Crystal record: Ag4Si (Im-3m)

Ag4Si was built from Au4Si (Im-3m) by replacing Au by Ag.

How was it computed?
Structure relaxed by r2SCAN in our DFT code. Relaxed separately: the hybrid HSE06 (our DFT code) and PBEsol (our DFT code).

Computing times, on virtual CPUs of a shared AMD EPYC server
Method | k-points | One run
r2SCAN (our DFT code) | 10×10×10 | 35 s on 1 CPU
r2SCAN (VASP) | 10×10×10 | not given
PBEsol (our DFT code) | 10×10×10 | 18 s on 1 CPU
MN12-L (VASP) | 10×10×10 | not given
r2SCAN+SOC (our DFT code) | 10×10×10 | 2.9 min on 2 CPUs
HISS (our DFT code) | 10×10×10 | 34 s on 12 CPUs
HSE06 (our DFT code) | 10×10×10 | 32 s on 12 CPUs
One run is the wall time to compute the 5-atom cell from scratch, at fixed geometry with those k-points, plus any analysis of its bands, orbitals and charges, which differs between methods.

A machine-learned potential finds that this structure, once disturbed, distorts and gains at least 80 meV per atom.

Where are the atoms?
data_Ag4Si
_symmetry_space_group_name_H-M 'Im-3m'
_symmetry_Int_Tables_number 229
_cell_length_a 5.844
_cell_length_b 5.844
_cell_length_c 5.844
_cell_angle_alpha 90
_cell_angle_beta 90
_cell_angle_gamma 90
loop_
_atom_site_label
_atom_site_fract_x
_atom_site_fract_y
_atom_site_fract_z
Si1 0 0 0
Ag1 0.25 0.25 0.25

What does the calculation predict?
Formation energy (eV/atom): r2SCAN gives 0.188, HSE06 gives 0.171, PBEsol gives 0.193
Volume per atom (Å³): r2SCAN gives 19.96, HSE06 gives 20.50, PBEsol gives 19.29
Bulk modulus (GPa): PBEsol gives 88
Shear modulus (GPa): PBEsol gives 35
Debye temperature from elasticity (K): PBEsol gives 262
Highest TO phonon at Γ (cm⁻¹): HSE06 gives 303, PBEsol gives 326

It has no band gap in r2SCAN. It has none in HISS or HSE06 either.

What is known of its stability?
At 0 K, PBEsol finds it unstable, with imaginary vibration at the zone centre (down to 50i cm⁻¹). In r2SCAN it is unstable against its elements.